Computed properties of Rb2Pd3Te4 (Fddd)

This crystal was built from Rb2Pd3Se4 (P1) by replacing Se by Te.

The geometry is from PBEsol (VASP, 450 eV cutoff) under symmetry constraints. Single-point runs followed with the hybrid HSE06 (VASP). Values from the machine-learned potential MACE-MPA-0 follow a separate relaxation.

Computing times, on virtual CPUs of a shared server
Method | k-points | One run
PBEsol (VASP) | 4×4×4 | not given
r2SCAN (GPAW) | 4×4×4 | 73 min on 8 CPUs
HSE06 (VASP) | 2×2×2 | not given
MACE-MPA-0 | n/a | under 1 s on 1 CPU
One run is the wall time to compute the 18-atom cell from scratch, at fixed geometry with those k-points, plus any analysis of its bands, orbitals and charges, which differs between methods.

Spin-orbit coupling is left out of the properties listed below, though the crystal holds Te.

The crystal is orthorhombic (Fddd). Its primitive cell in POSCAR format:
Rb2Pd3Te4
1.0
-6.7737 0 0
-3.3869 5.8372 0.0043
-3.3869 0.0103 -13.8209
Te Rb Pd
8 4 6
Direct
0.0263 0.0843 0.6242
0.6503 0.5843 0.3763
0.1102 0.9165 0.1242
0.7643 0.5843 0.1242
0.2342 0.4165 0.8763
0.8883 0.0843 0.8763
0.3482 0.4165 0.6242
0.9722 0.9165 0.3763
0.6936 0.7504 0.6115
0.4436 0.2504 0.1115
0.3049 0.2504 0.389
0.5549 0.7504 0.889
0.8755 0.7504 0.2476
0.6255 0.2504 0.7476
0.1229 0.2504 0.7528
0.1242 0.7504 0.7502
0.8742 0.2504 0.2502
0.3729 0.7504 0.2528

At 0 K, MACE-MPA-0 finds a vibration that is very soft or unstable.

Method | Band gap (eV) | Formation energy (eV/atom) | Volume per atom (Å³) | Bulk modulus (GPa)
PBEsol | 0.40 | −0.614 | 30.36 | n/a
HSE06 | 1.00 | n/a | n/a | n/a
MACE-MPA-0 | n/a | −0.643 | 31.96 | 18

In PBEsol the gap is indirect; the valence edge is mainly Te p and Pd d; the conduction edge is mainly Pd d and Te p.